Relaxed structures: VGa2

In VGa2, a fraction x of the Ga atoms was replaced by Si. Every composition used one cell of 12 atoms with 8 of these sites, and the atoms and the lattice relaxed.

V2Ga3Si (Fdd2), relaxed in PBEsol (GPAW):
{"group": "Fdd2", "cell": {"a": 5.09, "b": 16.791, "c": 8.87}, "sites": [["Ga", "8a", 0, 0, 0.5804], ["Ga", "16b", 0.0353, 0.4019, 0.753], ["Si", "8a", 0, 0, 0.909], ["V", "16b", 0.0387, 0.3712, 0.2523]]}

V4Ga3Si5 (P1), relaxed in PBEsol (GPAW):
12
Lattice="2.4862 4.365 -0.032 -2.483 4.3632 0.0348 2.3705 0.0036 8.3049" pbc="T T T"
Ga -0.063 2.88 0.019
Si 0.023 5.78 0.05
Ga 2.411 4.37 1.533
V 1.158 6.544 2.113
V -0.075 4.374 2.225
Si 1.161 2.194 2.45
Si 1.24 5.088 4.187
Si 1.145 8.025 4.189
Ga 1.216 2.195 5.71
V 2.457 4.378 6.191
V 1.227 6.546 6.298
Si -0.027 4.377 6.578

V2GaSi3 (Fdd2), relaxed in PBEsol (GPAW):
{"group": "Fdd2", "cell": {"a": 4.952, "b": 8.7, "c": 16.393}, "sites": [["Ga", "8a", 0, 0, 0.0902], ["Si", "8a", 0, 0, 0.8988], ["Si", "16b", 0.0099, 0.1693, 0.5021], ["V", "8a", 0, 0, 0.3762], ["V", "8a", 0, 0, 0.6304]]}

VSi2 (Fddd), relaxed in r2SCAN (VASP):
{"group": "Fddd", "origin": 2, "cell": {"a": 4.91, "b": 8.529, "c": 16.316}, "sites": [["Si", "16f", 0.125, 0.2974, 0.625], ["Si", "16g", 0.125, 0.125, 0.0418], ["V", "16g", 0.125, 0.125, 0.4977]]}

VSi2 (Fddd), relaxed in PBEsol (GPAW):
{"group": "Fddd", "origin": 2, "cell": {"a": 4.876, "b": 8.517, "c": 16.265}, "sites": [["Si", "16f", 0.125, 0.298, 0.625], ["Si", "16g", 0.125, 0.125, 0.043], ["V", "16g", 0.125, 0.125, 0.4982]]}
